Relaxed structures: PbO

Biaxial strain was applied to a sheet of PbO in its plane. Positive strain is tensile. Only the atoms relaxed in the strained cells.

A sheet of PbO, +0.5% biaxial strain in its plane, relaxed in PBEsol (VASP):
8
Lattice="4.7396 0 0 0 5.5696 0 0 0 15.7342" pbc="T T F"
Pb 3.555 0.073 6.516
Pb 1.185 2.712 6.516
O 1.185 0.509 7.067
O 3.555 2.276 7.067
O 1.185 3.294 8.667
O 3.555 5.06 8.667
Pb 3.555 2.858 9.218
Pb 1.185 5.496 9.218

A sheet of PbO, +1% biaxial strain in its plane, relaxed in PBEsol (VASP):
8
Lattice="4.7632 0 0 0 5.5973 0 0 0 15.7342" pbc="T T F"
Pb 3.572 0.082 6.521
Pb 1.191 2.716 6.521
O 1.191 0.514 7.067
O 3.572 2.285 7.067
O 1.191 3.313 8.668
O 3.572 5.083 8.668
Pb 3.572 2.881 9.213
Pb 1.191 5.515 9.213

A sheet of PbO, +1.5% biaxial strain in its plane, relaxed in PBEsol (VASP):
8
Lattice="4.7868 0 0 0 5.625 0 0 0 15.7342" pbc="T T F"
Pb 3.59 0.092 6.526
Pb 1.197 2.721 6.526
O 1.197 0.519 7.067
O 3.59 2.294 7.067
O 1.197 3.331 8.668
O 3.59 5.106 8.668
Pb 3.59 2.904 9.208
Pb 1.197 5.533 9.208
